Relaxed structures: Fe4STe3

In Fe4STe3, a fraction x of the S atoms was replaced by Se. Every composition used one cell of 16 atoms with 2 of these sites, and the atoms and the lattice relaxed.

Fe4STe3 (Fmm2), spin-polarized, relaxed in PBE (VASP):
{"group": "Fmm2", "cell": {"a": 7.151, "b": 7.155, "c": 13.878}, "sites": [["Fe", "8c", 0, 0.2478, 0.2544], ["Fe", "8d", 0.2479, 0, 0.2541], ["S", "4a", 0, 0, 0.3552], ["Te", "4a", 0, 0, 0.8866], ["Te", "8b", 0.25, 0.25, 0.1206]]}

Fe4SeTe3 (Fmm2), spin-polarized, relaxed in PBE (VASP):
{"group": "Fmm2", "cell": {"a": 7.175, "b": 7.191, "c": 14.204}, "sites": [["Fe", "8c", 0, 0.2489, 0.2525], ["Fe", "8d", 0.249, 0, 0.2521], ["Se", "4a", 0, 0, 0.3654], ["Te", "4a", 0, 0, 0.882], ["Te", "8b", 0.25, 0.25, 0.1218]]}
